Relaxed structures: V2N3

Films of V2N3 with (10-10) faces were cut to different thicknesses. Each has the bulk's composition, and bare surfaces. The in-plane lattice was held at the bulk's, and all atoms relaxed.

V2N3 (P-3m1), relaxed in PBEsol:
{"group": "P-3m1", "cell": {"a": 2.78, "c": 6.195}, "sites": [["N", "1b", 0, 0, 0.5], ["N", "2c", 0, 0, 0.1075], ["V", "2d", "1/3", "2/3", 0.6979]]}

The (10-10) surface of V2N3 (P-3m1), 4.8 Å film, relaxed in PBEsol:
10
Lattice="2.7802 0 0 0 6.195 0 0 0 17.013" pbc="T T F"
V 0 4.308 6.786
N 1.39 5.628 7.128
N 1.39 3.108 7.266
N 1.39 0.678 7.377
V 0 1.911 7.976
V 1.39 4.284 9.037
N 0 5.518 9.636
N 0 3.087 9.747
N 0 0.567 9.885
V 1.39 1.887 10.227

The (10-10) surface of V2N3 (P-3m1), 7.2 Å film, relaxed in PBEsol:
15
Lattice="2.7802 0 0 0 6.195 0 0 0 19.4208" pbc="T T F"
V 0 4.245 6.76
N 1.39 5.558 7.165
N 1.39 3.049 7.273
N 1.39 0.633 7.356
V 0 1.827 8.026
V 1.39 4.301 8.967
N 0 0.663 9.693
N 0 3.098 9.71
N 0 5.532 9.728
V 1.39 1.894 10.454
V 0 4.368 11.395
N 1.39 3.146 12.148
N 1.39 5.562 12.064
N 1.39 0.637 12.256
V 0 1.95 12.66

The (10-10) surface of V2N3 (P-3m1), 9.6 Å film, relaxed in PBEsol:
20
Lattice="2.7802 0 0 0 6.195 0 0 0 21.8286" pbc="T T F"
V 0 4.238 6.761
N 1.39 5.552 7.178
N 1.39 3.042 7.269
N 1.39 0.629 7.369
V 0 1.822 8.034
V 1.39 4.291 8.954
N 0 0.658 9.7
N 0 3.078 9.712
N 0 5.522 9.724
V 1.39 1.859 10.485
V 0 4.336 11.343
N 1.39 0.673 12.105
N 1.39 3.117 12.117
N 1.39 5.538 12.129
V 0 1.904 12.874
V 1.39 4.373 13.795
N 0 5.566 14.459
N 0 3.153 14.56
N 0 0.643 14.651
V 1.39 1.957 15.068
